Relaxed structures: ZrTiS4

In ZrTiS4, a fraction x of the Zr atoms was replaced by Hf. Every composition used one cell of 12 atoms with 2 of these sites, and the atoms and the lattice relaxed.

ZrTiS4 (P-1), relaxed in HSE06+D3 (VASP):
{"group": "P-1", "cell": {"a": 3.531, "b": 6.118, "c": 6.89, "alpha": 116.15, "beta": 104.83, "gamma": 90.01}, "sites": [["S", "2i", 0.118, 0.7702, 0.2358], ["S", "2i", 0.3788, 0.6986, 0.7576], ["Ti", "1e", 0.5, 0.5, 0], ["Zr", "1a", 0, 0, 0]]}

ZrTiS4 (P-1), relaxed in rVV10 (our DFT code):
{"group": "P-1", "cell": {"a": 3.579, "b": 6.203, "c": 6.785, "alpha": 117.0, "beta": 105.27, "gamma": 90.03}, "sites": [["S", "2i", 0.123, 0.7764, 0.246], ["S", "2i", 0.3739, 0.6946, 0.7477], ["Ti", "1e", 0.5, 0.5, 0], ["Zr", "1a", 0, 0, 0]]}

ZrTiS4 (P-1), relaxed in r2SCAN+D3(BJ) (our DFT code):
{"group": "P-1", "cell": {"a": 3.544, "b": 6.142, "c": 6.764, "alpha": 116.81, "beta": 105.17, "gamma": 90.02}, "sites": [["S", "2i", 0.1215, 0.7745, 0.243], ["S", "2i", 0.3753, 0.6957, 0.7507], ["Ti", "1e", 0.5, 0.5, 0], ["Zr", "1a", 0, 0, 0]]}

HfZrTi2S8 (P-1), relaxed in rVV10 (our DFT code):
{"group": "P-1", "cell": {"a": 6.787, "b": 6.803, "c": 7.142, "alpha": 105.21, "beta": 105.23, "gamma": 116.6}, "sites": [["Hf", "1a", 0, 0, 0], ["S", "2i", 0.0522, 0.3039, 0.3373], ["S", "2i", 0.0522, 0.3039, 0.8407], ["S", "2i", 0.467, 0.2215, 0.1721], ["S", "2i", 0.4697, 0.2236, 0.6733], ["Ti", "1e", 0.5, 0.5, 0], ["Ti", "1h", 0.5, 0.5, 0.5], ["Zr", "1b", 0, 0, 0.5]]}

HfZrTi2S8 (P-1), relaxed in r2SCAN+D3(BJ) (our DFT code):
{"group": "P-1", "cell": {"a": 6.766, "b": 6.782, "c": 7.068, "alpha": 105.1, "beta": 105.13, "gamma": 117.11}, "sites": [["Hf", "1a", 0, 0, 0], ["S", "2i", 0.0538, 0.3025, 0.3371], ["S", "2i", 0.0539, 0.3024, 0.8411], ["S", "2i", 0.4654, 0.223, 0.1721], ["S", "2i", 0.4685, 0.2255, 0.6735], ["Ti", "1e", 0.5, 0.5, 0], ["Ti", "1h", 0.5, 0.5, 0.5], ["Zr", "1b", 0, 0, 0.5]]}

HfTiS4 (P-1), relaxed in HSE06+D3 (VASP):
{"group": "P-1", "cell": {"a": 3.508, "b": 6.073, "c": 6.874, "alpha": 116.03, "beta": 104.77, "gamma": 90.01}, "sites": [["Hf", "1a", 0, 0, 0], ["S", "2i", 0.1181, 0.7731, 0.2362], ["S", "2i", 0.3791, 0.7018, 0.7581], ["Ti", "1e", 0.5, 0.5, 0]]}

HfTiS4 (P-1), relaxed in rVV10 (our DFT code):
{"group": "P-1", "cell": {"a": 3.563, "b": 6.169, "c": 6.788, "alpha": 116.89, "beta": 105.19, "gamma": 90.03}, "sites": [["Hf", "1a", 0, 0, 0], ["S", "2i", 0.1227, 0.7786, 0.2456], ["S", "2i", 0.3745, 0.6976, 0.7489], ["Ti", "1e", 0.5, 0.5, 0]]}

HfTiS4 (P-1), relaxed in r2SCAN+D3(BJ) (our DFT code):
{"group": "P-1", "cell": {"a": 3.524, "b": 6.103, "c": 6.769, "alpha": 116.65, "beta": 105.07, "gamma": 90.02}, "sites": [["Hf", "1a", 0, 0, 0], ["S", "2i", 0.1212, 0.777, 0.2424], ["S", "2i", 0.3761, 0.6993, 0.7522], ["Ti", "1e", 0.5, 0.5, 0]]}
